Relaxed structures: Cs4AsI

In Cs4AsI, a fraction x of the Cs atoms was replaced by Rb. Every composition used one cell of 12 atoms with 8 of these sites, and the atoms and the lattice relaxed.

Cs4AsI (C2/m), relaxed in r2SCAN (VASP):
{"group": "C2/m", "cell": {"a": 11.068, "b": 6.386, "c": 10.681, "beta": 110.21}, "sites": [["As", "2a", 0, 0, 0], ["Cs", "4i", 0.1141, 0, 0.3422], ["Cs", "4i", 0.1393, 0.5, 0.9179], ["I", "2d", 0, 0.5, 0.5]]}

Cs4AsI (C2/m), relaxed in PBEsol (VASP):
{"group": "C2/m", "cell": {"a": 10.83, "b": 6.245, "c": 10.57, "beta": 109.96}, "sites": [["As", "2a", 0, 0, 0], ["Cs", "4i", 0.1139, 0, 0.3415], ["Cs", "4i", 0.1389, 0.5, 0.9167], ["I", "2d", 0, 0.5, 0.5]]}

Cs7RbAs2I2 (Pm), relaxed in PBEsol (VASP):
{"group": "Pm", "cell": {"a": 10.616, "b": 6.197, "c": 10.738, "beta": 109.72}, "sites": [["As", "1a", 0.0026, 0, 0.5041], ["As", "1b", 0.0013, 0.5, 0.9971], ["Cs", "1a", 0.3419, 0, 0.6186], ["Cs", "1a", 0.6612, 0, 0.3883], ["Cs", "1a", 0.918, 0, 0.1408], ["Cs", "1b", 0.0892, 0.5, 0.3631], ["Cs", "1b", 0.3409, 0.5, 0.1094], ["Cs", "1b", 0.6606, 0.5, 0.8856], ["Cs", "1b", 0.9137, 0.5, 0.6363], ["I", "1a", 0.5036, 0, 0.0024], ["I", "1b", 0.4996, 0.5, 0.499], ["Rb", "1a", 0.0674, 0, 0.8554]]}

Cs2Rb2AsI (Cm), relaxed in r2SCAN (VASP):
{"group": "Cm", "cell": {"a": 10.813, "b": 6.24, "c": 10.615, "beta": 109.85}, "sites": [["As", "2a", 0.4996, 0.5, 0.9989], ["Cs", "2a", 0.362, 0, 0.0859], ["Cs", "2a", 0.3855, 0.5, 0.6568], ["I", "2a", 0.4977, 0, 0.4928], ["Rb", "2a", 0.1109, 0, 0.3325], ["Rb", "2a", 0.1444, 0.5, 0.9332]]}

Cs2Rb2AsI (Cm), relaxed in PBEsol (VASP):
{"group": "Cm", "cell": {"a": 10.618, "b": 6.127, "c": 10.502, "beta": 109.69}, "sites": [["As", "2a", 0.0004, 0, 0.0014], ["Cs", "2a", 0.1145, 0, 0.343], ["Cs", "2a", 0.1373, 0.5, 0.9121], ["I", "2a", 0.0023, 0.5, 0.5067], ["Rb", "2a", 0.3564, 0, 0.0693], ["Rb", "2a", 0.3891, 0.5, 0.6675]]}

CsRb7As2I2 (Pm), relaxed in PBEsol (VASP):
{"group": "Pm", "cell": {"a": 10.301, "b": 6.046, "c": 10.473, "beta": 109.8}, "sites": [["As", "1a", 0.9978, 0, 0.9965], ["As", "1b", 0.9981, 0.5, 0.5022], ["Cs", "1a", 0.0914, 0, 0.3633], ["I", "1a", 0.5029, 0, 0.5007], ["I", "1b", 0.5006, 0.5, 0.0008], ["Rb", "1a", 0.3357, 0, 0.1067], ["Rb", "1a", 0.6618, 0, 0.8864], ["Rb", "1a", 0.9213, 0, 0.6391], ["Rb", "1b", 0.0696, 0.5, 0.8568], ["Rb", "1b", 0.3363, 0.5, 0.6172], ["Rb", "1b", 0.6617, 0.5, 0.3882], ["Rb", "1b", 0.9229, 0.5, 0.1422]]}

Rb4AsI (C2/m), relaxed in r2SCAN (VASP):
{"group": "C2/m", "cell": {"a": 10.547, "b": 6.089, "c": 10.37, "beta": 109.82}, "sites": [["As", "2a", 0, 0, 0], ["I", "2d", 0, 0.5, 0.5], ["Rb", "4i", 0.1127, 0, 0.3379], ["Rb", "4i", 0.1417, 0.5, 0.9249]]}

Rb4AsI (C2/m), relaxed in PBEsol (VASP):
{"group": "C2/m", "cell": {"a": 10.397, "b": 6.001, "c": 10.29, "beta": 109.68}, "sites": [["As", "2a", 0, 0, 0], ["I", "2d", 0, 0.5, 0.5], ["Rb", "4i", 0.1125, 0, 0.3373], ["Rb", "4i", 0.141, 0.5, 0.923]]}
